Relaxed structures: InGa2Al2N5

In InGa2Al2N5, every N atom was replaced by P, As or Sb. Each began in the structure of InGa2Al2N5, and the atoms and the lattice relaxed within its symmetry.

InGa2Al2P5 (Cm), relaxed in r2SCAN:
{"group": "Cm", "cell": {"a": 20.409, "b": 3.922, "c": 5.55, "beta": 105.77}, "sites": [["Al", "2a", 0.0968, 0.5, 0.5961], ["Al", "2a", 0.4026, 0, 0.4041], ["Ga", "2a", 0.3034, 0.5, 0.8032], ["Ga", "2a", 0.4973, 0.5, 0.9987], ["In", "2a", 0.1999, 0, 0.2003], ["P", "2a", 0, 0.5, 0.7564], ["P", "2a", 0.0931, 0, 0.3522], ["P", "2a", 0.2001, 0.5, 0.917], ["P", "2a", 0.3067, 0, 0.5654], ["P", "2a", 0.4001, 0.5, 0.1567]]}

InGa2Al2P5 (Cm), relaxed in PBEsol:
{"group": "Cm", "cell": {"a": 20.353, "b": 3.913, "c": 5.534, "beta": 105.76}, "sites": [["Al", "2a", 0.0969, 0.5, 0.5962], ["Al", "2a", 0.4026, 0, 0.4038], ["Ga", "2a", 0.3034, 0.5, 0.803], ["Ga", "2a", 0.4972, 0.5, 0.9983], ["In", "2a", 0.1999, 0, 0.2005], ["P", "2a", 0, 0.5, 0.7569], ["P", "2a", 0.0931, 0, 0.3517], ["P", "2a", 0.2003, 0.5, 0.9179], ["P", "2a", 0.3065, 0, 0.5652], ["P", "2a", 0.4001, 0.5, 0.1562]]}

InGa2Al2As5 (Cm), relaxed in r2SCAN:
{"group": "Cm", "cell": {"a": 21.166, "b": 4.07, "c": 5.754, "beta": 105.76}, "sites": [["Al", "2a", 0.097, 0.5, 0.596], ["Al", "2a", 0.4025, 0, 0.4039], ["As", "2a", 0.0001, 0.5, 0.7558], ["As", "2a", 0.0934, 0, 0.3523], ["As", "2a", 0.2, 0.5, 0.9187], ["As", "2a", 0.3064, 0, 0.5643], ["As", "2a", 0.4, 0.5, 0.157], ["Ga", "2a", 0.3033, 0.5, 0.8031], ["Ga", "2a", 0.4973, 0.5, 0.9987], ["In", "2a", 0.1999, 0, 0.2001]]}

InGa2Al2As5 (Cm), relaxed in PBEsol:
{"group": "Cm", "cell": {"a": 21.129, "b": 4.065, "c": 5.743, "beta": 105.75}, "sites": [["Al", "2a", 0.0971, 0.5, 0.5962], ["Al", "2a", 0.4026, 0, 0.4037], ["As", "2a", 0.0001, 0.5, 0.7564], ["As", "2a", 0.0934, 0, 0.3519], ["As", "2a", 0.2002, 0.5, 0.9196], ["As", "2a", 0.3062, 0, 0.5642], ["As", "2a", 0.4, 0.5, 0.1566], ["Ga", "2a", 0.3033, 0.5, 0.8029], ["Ga", "2a", 0.4973, 0.5, 0.9983], ["In", "2a", 0.1999, 0, 0.2003]]}

InGa2Al2Sb5 (Cm), relaxed in r2SCAN:
{"group": "Cm", "cell": {"a": 22.908, "b": 4.409, "c": 6.23, "beta": 105.76}, "sites": [["Al", "2a", 0.0975, 0.5, 0.5966], ["Al", "2a", 0.4023, 0, 0.4033], ["Ga", "2a", 0.3029, 0.5, 0.8024], ["Ga", "2a", 0.4974, 0.5, 0.9984], ["In", "2a", 0.1999, 0, 0.2002], ["Sb", "2a", 0.0001, 0.5, 0.7569], ["Sb", "2a", 0.0941, 0, 0.35], ["Sb", "2a", 0.2006, 0.5, 0.9245], ["Sb", "2a", 0.3052, 0, 0.5631], ["Sb", "2a", 0.4, 0.5, 0.1546]]}

InGa2Al2Sb5 (Cm), relaxed in PBEsol:
{"group": "Cm", "cell": {"a": 22.815, "b": 4.394, "c": 6.203, "beta": 105.76}, "sites": [["Al", "2a", 0.0976, 0.5, 0.5968], ["Al", "2a", 0.4023, 0, 0.4031], ["Ga", "2a", 0.3029, 0.5, 0.8021], ["Ga", "2a", 0.4973, 0.5, 0.998], ["In", "2a", 0.1999, 0, 0.2004], ["Sb", "2a", 0.0002, 0.5, 0.7573], ["Sb", "2a", 0.0941, 0, 0.3497], ["Sb", "2a", 0.2007, 0.5, 0.9253], ["Sb", "2a", 0.3051, 0, 0.563], ["Sb", "2a", 0.3999, 0.5, 0.1543]]}
